Relaxed structures: CuHg2BS4

In CuHg2BS4, a fraction x of the S atoms was replaced by Se. Every composition used one cell of 16 atoms with 8 of these sites, and the atoms and the lattice relaxed.

CuHg2BS4 (C2), relaxed in r2SCAN (VASP):
{"group": "C2", "cell": {"a": 7.777, "b": 10.19, "c": 5.498, "beta": 134.99}, "sites": [["B", "2b", 0, 0.2499, 0.5], ["Cu", "2a", 0, 0.9997, 0], ["Hg", "2a", 0, 0.5003, 0], ["Hg", "2b", 0, 0.7502, 0.5], ["S", "4c", 0.1778, 0.1362, 0.8983], ["S", "4c", 0.2202, 0.3638, 0.5423]]}

CuHg2BS4 (C2), relaxed in PBEsol (VASP):
{"group": "C2", "cell": {"a": 7.703, "b": 10.141, "c": 5.447, "beta": 134.99}, "sites": [["B", "2b", 0, 0.2499, 0.5], ["Cu", "2a", 0, 0.9999, 0], ["Hg", "2a", 0, 0.5001, 0], ["Hg", "2b", 0, 0.7502, 0.5], ["S", "4c", 0.1784, 0.1358, 0.4569], ["S", "4c", 0.2213, 0.3641, 0.8997]]}

CuHg2BSeS3 (P1), relaxed in r2SCAN (VASP):
16
Lattice="-2.8365 2.7567 5.1668 2.7446 -2.8113 5.1467 5.5852 5.5722 -0.0786" pbc="T T T"
S 4.581 3.985 1.302
S 0.992 1.541 1.383
Hg 2.802 5.521 2.58
S 6.806 3.789 3.618
Se 4.326 1.801 3.742
S 1.223 3.787 3.667
Se -1.257 1.799 3.791
Cu 8.195 2.813 5.144
Hg 5.525 5.459 5.102
Cu 2.611 2.811 5.193
Hg -0.058 5.456 5.151
S 1.743 1.172 6.498
S 3.739 4.299 6.501
B 2.797 0.007 7.618
B 2.799 5.577 7.589
Hg -0.037 2.708 7.776

CuHg2BSeS3 (P1), relaxed in PBEsol (VASP):
16
Lattice="-2.8015 2.7311 5.1419 2.7137 -2.7823 5.1221 5.5321 5.5305 -0.0749" pbc="T T T"
S 4.531 3.956 1.294
S 0.988 1.521 1.381
Hg 2.785 5.477 2.546
S 6.749 3.77 3.61
Se 4.274 1.796 3.734
S 1.225 3.762 3.657
Se -1.249 1.788 3.782
Cu 8.111 2.801 5.13
Hg -0.054 5.406 5.12
Hg 5.47 5.415 5.073
Cu 2.587 2.792 5.177
S 1.721 1.165 6.464
S 3.71 4.26 6.475
B 2.771 0.014 7.594
B 2.779 5.536 7.566
Hg -0.025 2.686 7.715

CuHg2BSe2S2 (P1), relaxed in r2SCAN (VASP):
16
Lattice="-2.7563 2.807 5.1912 2.8778 -2.8358 5.2718 5.6413 5.6499 0.0498" pbc="T T T"
Se 4.659 4.08 1.428
S 1.055 1.577 1.453
Hg 2.79 -0.015 2.645
B 0.006 2.698 2.608
S -1.236 1.77 3.735
S 4.402 1.774 3.8
Se 1.267 3.799 3.891
Se 6.904 3.803 3.957
Hg -0.017 0.083 5.219
Cu -2.572 2.878 5.199
Hg 5.621 0.086 5.284
Cu 3.066 2.882 5.264
Se 1.899 1.24 6.634
S 3.937 4.388 6.709
Hg 5.671 2.795 7.901
B 2.888 5.509 7.864

CuHg2BSe2S2 (P1), relaxed in PBEsol (VASP):
16
Lattice="-2.7346 2.7842 5.1638 2.851 -2.8098 5.2401 5.5896 5.5979 0.0489" pbc="T T T"
S 1.051 1.558 1.439
Se 4.618 4.051 1.415
Hg 2.764 -0.013 2.632
B 0.005 2.671 2.592
S -1.235 1.75 3.717
S 4.352 1.752 3.779
Se 1.255 3.767 3.877
Se 6.842 3.769 3.939
Hg -0.021 0.086 5.194
Cu -2.552 2.857 5.166
Cu 3.036 2.859 5.229
Hg 5.566 0.088 5.256
Se 1.881 1.239 6.593
S 3.904 4.344 6.665
B 2.858 5.457 7.818
Hg 5.617 2.773 7.858

CuHg2BSe3S (P1), relaxed in r2SCAN (VASP):
16
Lattice="-2.8304 2.8825 5.2974 2.8878 -2.8404 5.3056 5.7123 5.717 0.0533" pbc="T T T"
Se 1.04 1.615 1.43
Se 4.686 4.171 1.505
Hg 2.818 0.014 2.62
B -0.058 2.825 2.747
B 5.657 2.822 2.778
S -1.25 1.813 3.833
S 4.465 1.81 3.864
Se 1.27 3.888 3.966
Se 6.985 3.885 3.996
Cu -2.698 2.819 5.224
Hg 0.041 0.117 5.281
Hg 5.757 0.114 5.312
Cu 3.017 2.817 5.255
Se 1.859 1.334 6.78
Se 3.925 4.494 6.758
Hg 5.703 2.893 7.948

CuHg2BSe3S (P1), relaxed in PBEsol (VASP):
16
Lattice="-2.8101 2.8572 5.2742 2.8675 -2.8148 5.2821 5.6604 5.6548 0.0538" pbc="T T T"
Se 1.034 1.585 1.42
Se 4.647 4.132 1.489
Hg 2.808 0.012 2.632
B -0.062 2.792 2.725
B 5.607 2.784 2.756
S -1.25 1.789 3.818
S 4.419 1.78 3.849
Se 1.255 3.853 3.95
Se 6.924 3.844 3.98
Cu -2.682 2.805 5.191
Cu 2.987 2.797 5.222
Hg 0.035 0.119 5.266
Hg 5.704 0.11 5.297
Se 1.846 1.326 6.74
Se 3.893 4.434 6.725
Hg 5.667 2.86 7.937
